Relaxed structures: BaCdSbF

In BaCdSbF, every Sb atom was replaced by P or As. Each began in the structure of BaCdSbF, and the atoms and the lattice relaxed within its symmetry.

BaCdSbF (P4/nmm), relaxed in r2SCAN (VASP):
{"group": "P4/nmm", "origin": 2, "cell": {"a": 4.617, "c": 9.787}, "sites": [["Ba", "2c", 0.25, 0.25, 0.6393], ["Cd", "2a", 0.25, 0.75, 0], ["F", "2b", 0.25, 0.75, 0.5], ["Sb", "2c", 0.25, 0.25, 0.186]]}

BaCdSbF (P4/nmm), relaxed in PBEsol (VASP):
{"group": "P4/nmm", "origin": 2, "cell": {"a": 4.561, "c": 9.597}, "sites": [["Ba", "2c", 0.25, 0.25, 0.6413], ["Cd", "2a", 0.25, 0.75, 0], ["F", "2b", 0.25, 0.75, 0.5], ["Sb", "2c", 0.25, 0.25, 0.1891]]}

BaCdSbF (P4/nmm), relaxed in PBEsol+D3(BJ) (Quantum ESPRESSO):
{"group": "P4/nmm", "origin": 2, "cell": {"a": 4.522, "c": 9.353}, "sites": [["Ba", "2c", 0.25, 0.25, 0.6444], ["Cd", "2a", 0.25, 0.75, 0], ["F", "2b", 0.25, 0.75, 0.5], ["Sb", "2c", 0.25, 0.25, 0.1924]]}

BaCdPF (P4/nmm), relaxed in r2SCAN (VASP):
{"group": "P4/nmm", "origin": 2, "cell": {"a": 4.348, "c": 9.516}, "sites": [["Ba", "2c", 0.25, 0.25, 0.658], ["Cd", "2a", 0.25, 0.75, 0], ["F", "2b", 0.25, 0.75, 0.5], ["P", "2c", 0.25, 0.25, 0.1696]]}

BaCdAsF (P4/nmm), relaxed in r2SCAN (VASP):
{"group": "P4/nmm", "origin": 2, "cell": {"a": 4.427, "c": 9.574}, "sites": [["As", "2c", 0.25, 0.25, 0.1768], ["Ba", "2c", 0.25, 0.25, 0.6532], ["Cd", "2a", 0.25, 0.75, 0], ["F", "2b", 0.25, 0.75, 0.5]]}

BaCdAsF (P4/nmm), relaxed in PBEsol+D3(BJ) (Quantum ESPRESSO):
{"group": "P4/nmm", "origin": 2, "cell": {"a": 4.34, "c": 9.25}, "sites": [["As", "2c", 0.25, 0.25, 0.1823], ["Ba", "2c", 0.25, 0.25, 0.6573], ["Cd", "2a", 0.25, 0.75, 0], ["F", "2b", 0.25, 0.75, 0.5]]}

BaCdAsF (P4/nmm), held on the lattice of BaCdSbF, relaxed in r2SCAN (VASP):
{"group": "P4/nmm", "origin": 2, "cell": {"a": 4.617, "c": 9.787}, "sites": [["As", "2c", 0.25, 0.25, 0.17], ["Ba", "2c", 0.25, 0.25, 0.6477], ["Cd", "2a", 0.25, 0.75, 0], ["F", "2b", 0.25, 0.75, 0.5]]}

BaCdAsF (P4/nmm), held on the lattice of BaCdSbF, relaxed in PBEsol (VASP):
{"group": "P4/nmm", "origin": 2, "cell": {"a": 4.561, "c": 9.597}, "sites": [["As", "2c", 0.25, 0.25, 0.1733], ["Ba", "2c", 0.25, 0.25, 0.6492], ["Cd", "2a", 0.25, 0.75, 0], ["F", "2b", 0.25, 0.75, 0.5]]}
